Relaxed structures: Cs3PdH5

One point defect at a time was put into Cs3PdH5: H vacancy (6-fold site); H vacancy (1-fold site); Cs vacancy (10-fold site). The perfect cell has 36 atoms. Its lattice was held, and the atoms relaxed.

Cs3PdH5 (P4/mbm), relaxed in r2SCAN:
{"group": "P4/mbm", "cell": {"a": 8.148, "c": 6.313}, "sites": [["Cs", "2a", 0, 0, 0], ["Cs", "4h", 0.1842, 0.6842, 0.5], ["H", "2b", 0, 0, 0.5], ["H", "8k", 0.1024, 0.3976, 0.1827], ["Pd", "2d", 0, 0.5, 0]]}

Cs3PdH5 (P4/mbm), relaxed in PBEsol:
{"group": "P4/mbm", "cell": {"a": 8.01, "c": 6.198}, "sites": [["Cs", "2a", 0, 0, 0], ["Cs", "4h", 0.1842, 0.6842, 0.5], ["H", "2b", 0, 0, 0.5], ["H", "8k", 0.1042, 0.3958, 0.1858], ["Pd", "2d", 0, 0.5, 0]]}

A neutral H vacancy (6-fold site) in Cs3PdH5 (P4/mbm), 36-atom cell, spin-polarized, relaxed in r2SCAN:
{"group": "I4/m", "cell": {"a": 11.523, "c": 12.626}, "sites": [["Cs", "4d", 0, 0.5, 0.25], ["Cs", "4e", 0, 0, 0.2588], ["Cs", "8h", 0.0649, 0.2503, 0.5], ["Cs", "8h", 0.0685, 0.2532, 0], ["H", "2b", 0, 0, 0.5], ["H", "4c", 0, 0.5, 0], ["H", "16i", 0.1474, 0.7521, 0.3411], ["H", "16i", 0.1479, 0.7464, 0.1583], ["Pd", "8f", 0.25, 0.25, 0.25]]}

A neutral H vacancy (6-fold site) in Cs3PdH5 (P4/mbm), 36-atom cell, spin-polarized, relaxed in PBEsol:
{"group": "I4/m", "cell": {"a": 11.328, "c": 12.396}, "sites": [["Cs", "4d", 0, 0.5, 0.25], ["Cs", "4e", 0, 0, 0.2597], ["Cs", "8h", 0.0656, 0.2502, 0.5], ["Cs", "8h", 0.0675, 0.2539, 0], ["H", "2b", 0, 0, 0.5], ["H", "4c", 0, 0.5, 0], ["H", "16i", 0.1454, 0.7502, 0.3426], ["H", "16i", 0.1463, 0.7473, 0.1566], ["Pd", "8f", 0.25, 0.25, 0.25]]}

A neutral H vacancy (1-fold site) in Cs3PdH5 (P4/mbm), 36-atom cell, spin-polarized, relaxed in r2SCAN:
35
Lattice="8.1483 0 6.3132 0 8.1483 6.3132 -8.1483 0 6.3132" pbc="T T T"
Cs 2.578 1.472 3.222
H -3.239 0.835 5.146
H 0.837 3.245 5.148
H -0.83 4.911 5.148
H 4.94 0.866 5.154
Cs -0.144 0.002 6.295
Cs 8.119 0.027 6.313
Pd 4.13 0.056 6.335
Cs -4.072 3.93 6.295
Cs 4.102 4.045 6.313
Pd 0.007 4.081 6.302
H -3.248 0.826 7.467
H 4.968 0.894 7.507
H 0.845 3.252 7.456
H -0.822 4.919 7.456
Cs 2.565 1.51 9.442
Cs -1.488 2.587 9.448
Cs 6.661 2.587 9.443
H -4.081 4.071 9.442
Cs -2.564 6.639 9.442
H 4.072 4.066 9.471
Cs -6.65 5.572 9.471
Cs 1.511 5.585 9.479
Cs 5.546 6.653 9.535
H -0.008 8.146 9.471
H 0.832 3.236 11.463
H -0.838 4.906 11.463
H -4.906 7.317 11.458
H 3.198 7.272 11.619
Pd 0.007 4.081 12.617
Pd -4.075 8.147 12.614
H 0.852 3.255 13.769
H -0.819 4.927 13.769
H -4.91 7.312 13.762
H -0.003 8.141 15.755

A neutral H vacancy (1-fold site) in Cs3PdH5 (P4/mbm), 36-atom cell, spin-polarized, relaxed in PBEsol:
35
Lattice="8.0105 0 6.1978 0 8.0105 6.1978 -8.0105 0 6.1978" pbc="T T T"
Cs 2.534 1.444 3.173
H -3.17 0.836 5.03
H 0.834 3.171 5.036
H -0.834 4.839 5.036
H 4.872 0.867 5.06
Pd -4.005 0 6.185
Pd 4.061 0.055 6.226
Cs -4.02 3.846 6.179
Pd 0.009 4.014 6.188
H 0.851 3.189 7.34
H -0.816 4.857 7.34
H -3.179 0.826 7.352
H 4.907 0.901 7.381
Cs 2.523 1.478 9.252
Cs -1.458 2.547 9.269
Cs 6.548 2.543 9.275
H -4.013 3.998 9.271
H 4.002 3.994 9.297
Cs -6.542 5.474 9.301
Cs 1.486 5.491 9.309
Cs -2.527 6.528 9.252
H -0.011 8.008 9.297
Cs 5.449 6.539 9.371
H 0.835 3.167 11.235
H -0.838 4.84 11.235
H -4.836 7.18 11.228
H 3.131 7.136 11.393
Cs -0.018 0.033 12.396
Cs -3.972 3.987 12.396
Pd 0.006 4.012 12.386
Cs -0.159 7.996 12.377
H 0.85 3.182 13.537
H -0.823 4.855 13.537
H -4.841 7.175 13.529
H -0.007 8.002 15.469

A neutral Cs vacancy (10-fold site) in Cs3PdH5 (P4/mbm), 36-atom cell, spin-polarized, relaxed in r2SCAN:
{"group": "I4/m", "cell": {"a": 11.523, "c": 12.626}, "sites": [["Cs", "2b", 0, 0, 0.5], ["Cs", "4c", 0, 0.5, 0], ["Cs", "16i", 0.0626, 0.2446, 0.2291], ["H", "4d", 0, 0.5, 0.25], ["H", "4e", 0, 0, 0.2596], ["H", "16i", 0.1375, 0.7568, 0.4076], ["H", "16i", 0.1607, 0.7196, 0.092], ["Pd", "8h", 0.2313, 0.2383, 0.5]]}

A neutral Cs vacancy (10-fold site) in Cs3PdH5 (P4/mbm), 36-atom cell, spin-polarized, relaxed in PBEsol:
{"group": "I4/m", "cell": {"a": 11.328, "c": 12.396}, "sites": [["Cs", "2b", 0, 0, 0.5], ["Cs", "4c", 0, 0.5, 0], ["Cs", "16i", 0.0625, 0.2441, 0.229], ["H", "4d", 0, 0.5, 0.25], ["H", "4e", 0, 0, 0.2617], ["H", "16i", 0.1356, 0.7562, 0.406], ["H", "16i", 0.1591, 0.7192, 0.0937], ["Pd", "8h", 0.2314, 0.2382, 0.5]]}
